Crystal record: K2AgCrF6 (Fm-3m)

The starting structure is Materials Project mp-1112287.

VASP relaxed the atoms and the lattice in PBE+U, with PBE PAW potentials (F, K_sv, Cr_pv, Ag), a 520 eV cutoff, Gaussian smearing of 0.05 eV, U = 3.7 eV on Cr d and 5×5×5 k-points along the computed cell's own vectors. r2SCAN was run once at that geometry, with no U, from the same starting spins. Its potential for Cr has the 3p shell in the core. The spins are collinear and spin–orbit coupling is left out, so no moment has an orbital part. An atom's moment is the part within a sphere round it, so the atoms' moments needn't add up to the cell's. In a test, such moments on V to Ni lay typically 0.2 to 0.4 μB from measured ordered moments. In a test, a search of spin orders like the one below ended with antiparallel spins for three in four known antiferromagnets, and with parallel ones for seven in eight ferromagnets.

Computing times, on virtual CPUs of a shared Intel Xeon server
Method | k-points | Work | Runs | Total CPU time
PBE+U (VASP) | 5×5×5 | 1 cell of 10 atoms, relaxed | 6 | 2 h
r2SCAN (VASP) | 5×5×5 | 1 cell of 10 atoms, fixed geometry | 1 | 15 min
A total includes any relaxation, mostly from another method's geometry, and further runs for band edges, spin states, other properties or references, whose cells and meshes can differ.

A machine-learned potential finds that the relaxed structure, once disturbed, distorts and gains about 12 meV per atom or more. The PBE+U formation energy is against the pure elements, each relaxed by the same method but with no U on Cr. It includes the fitted corrections of Wang et al. (2021) that the Materials Project uses: −0.462 eV for each F and −1.999 eV for each Cr. In a test on known compounds, such values lay typically 0.05 eV per atom from measured enthalpies, and over 0.18 in one case of ten. It doesn't show whether the crystal is stable against other compounds.

Net spin moment of the 10-atom cell: PBE+U gives 3.00 μB, r2SCAN gives 3.00 μB
Formation energy: PBE+U gives −2.739 eV/atom
Volume: PBE+U gives 16.44 Å³ per atom

In PBE+U the state given has parallel spins, and a gap at the computed k-points. Its spins started with sizes of 4 μB on Cr. The crystal was first relaxed from a start with parallel spins, and two other patterns of signs were then tried at that geometry. The first state is the one given. The nearest other had antiparallel spins that cancel, and lay within 1 meV per atom of Cr of it, above or below. So small a difference leaves the true order open. The relaxation kept the symmetry of the atoms and their starting spins. Any distortions of under 0.02 Å were then averaged out.

The crystal is cubic (Fm-3m). Its 10-atom cell in extended XYZ format, in Å:
10
Lattice="0 4.3482 4.3482 4.3482 0 4.3482 4.3482 4.3482 0" pbc="T T T"
F 4.348 4.348 1.95
F 6.746 4.348 4.348
F 4.348 4.348 6.746
F 4.348 1.95 4.348
F 4.348 6.746 4.348
F 1.95 4.348 4.348
K 2.174 2.174 2.174
K 6.522 6.522 6.522
Cr 0 0 0
Ag 4.348 4.348 4.348

Spin moments in μB, in the same order of atoms:
PBE+U: 0.00 0.00 0.00 0.00 0.00 0.00 0.00 0.00 2.93 −0.02
r2SCAN: 0.01 0.01 0.01 0.01 0.01 0.01 0.00 0.00 2.88 −0.02